Computed properties of Mg3Se2S (Cmc21)

This crystal was derived from MgSe (P63mc) by replacing 33.3% of the Se by S in an ordered pattern.

How was it computed?
We optimised the atoms and lattice with plane-wave PBEsol in VASP, keeping the symmetry. We then ran the hybrid HSE06@PBE (GPAW) on the result. For comparison we relaxed it with the machine-learned potential PET-MAD-S 1.6.

Computing times, on virtual CPUs of a shared server
Method | k-points | One run
PBEsol (VASP) | 4×4×4 | not given
GLLB-SC (GPAW) | 4×4×4 | 4.7 min on 2 CPUs
HSE06@PBE (GPAW) | 2×3×3 | 2.9 min on 4 CPUs
PET-MAD-S 1.6 | n/a | under 1 s on 1 CPU
One run is the wall time to compute the 12-atom cell from scratch, at fixed geometry with those k-points, plus any analysis of its bands, orbitals and charges, which differs between methods.

The formation energy's elemental references include the S8 molecule.

Where are the atoms?
The crystal is orthorhombic (Cmc21). Its primitive cell in extended XYZ format, in Å:
12
Lattice="0 0 6.6533 -0.0036 7.1982 0 -6.2284 -3.5959 0" pbc="T T T"
Mg -4.222 -2.357 3.266
Mg -2.006 1.242 3.389
Mg -6.23 1.122 3.266
Mg -0.072 2.358 0.062
Mg -4.085 2.361 6.593
Mg -2.077 -1.118 6.593
Se -4.179 -2.385 5.841
Se -0.005 4.77 5.841
Se -4.128 2.389 2.514
Se -2.074 -1.169 2.514
S -2.054 1.214 5.843
S -0.024 2.386 2.516

What is known of its stability?
At 0 K, PBEsol finds no imaginary vibration at the zone centre.

What does the calculation predict?
Property | PBEsol | HSE06@PBE | PET-MAD-S 1.6
Band gap (eV) | 2.73 | 3.80 | n/a
Formation energy (eV/atom) | −1.286 | n/a | −1.541
Volume per atom (Å³) | 24.86 | n/a | 25.10
Mean static permittivity | 7.2 | n/a | n/a
Bulk modulus (GPa) | 51 | n/a | 51

In PBEsol the gap is direct in this ordered cell; the valence edge is mainly Se p and S p; the conduction edge is mainly Se s and Mg s. GLLB-SC in the program GPAW disagrees on the band gap, giving 5.34 eV.